Crystal record: Ag2BiGaO4 (P-3m1)

The starting structure is that of AgGaO2 (P6_3/mmc), with half of the Ga replaced by Bi in one ordered arrangement.

VASP relaxed the cell in r2SCAN, with PBE PAW potentials (O, Ga_d, Ag, Bi_d), a 520 eV cutoff, Gaussian smearing of 0.02 eV. That geometry also served for G0W0@PBE (VASP). A copy was also relaxed with PBEsol (VASP).

Computing times, on virtual CPUs of a shared AMD EPYC server
Method | k-points | One run
r2SCAN (VASP) | 9×9×2 | not given
PBEsol (VASP) | 9×9×2 | not given
mBJ (VASP) | 9×9×2 | not given
HSE06@PBE (GPAW) | 5×5×1 | 1.8 min on 2 CPUs
G0W0@PBE (VASP) | 4×4×1 | not given
One run is the wall time to compute the 8-atom cell from scratch, at fixed geometry with those k-points, plus any analysis of its bands, orbitals and charges, which differs between methods.

A machine-learned potential finds that this structure, once disturbed, distorts and gains at least 16 meV per atom. The G0W0@PBE k-mesh misses a band edge, which was reached by a step of 0.21 eV along the r2SCAN bands. Spin-orbit coupling is left out of the properties listed below, though the crystal holds Bi.

data_Ag2BiGaO4
_symmetry_space_group_name_H-M 'P-3m1'
_symmetry_Int_Tables_number 164
_cell_length_a 3.247
_cell_length_b 3.247
_cell_length_c 12.96
_cell_angle_alpha 90
_cell_angle_beta 90
_cell_angle_gamma 120
loop_
_atom_site_label
_atom_site_fract_x
_atom_site_fract_y
_atom_site_fract_z
O1 0.3333 0.6667 0.429
O2 0.3333 0.6667 0.1078
Ga1 0 0 0.5
Ag1 0.3333 0.6667 0.2675
Bi1 0 0 0

At 0 K, PBEsol finds no imaginary vibration at the zone centre, though the machine-learned potential MACE-MPA-0 finds it unstable, with imaginary vibration in a supercell of 32 atoms (down to 26i cm⁻¹).

Band gap (eV): r2SCAN gives 0.88, G0W0@PBE gives 1.29, PBEsol gives 0.55
Formation energy (eV/atom): r2SCAN gives −0.963, PBEsol gives −0.904
Volume per atom (Å³): r2SCAN gives 14.79, PBEsol gives 14.58
Bulk modulus (GPa): PBEsol gives 110

In r2SCAN the gap is indirect; the valence edge is mainly O p; the conduction edge is mainly Ga s, Ag d and O s. mBJ in the program VASP disagrees on the band gap, giving 1.63 eV.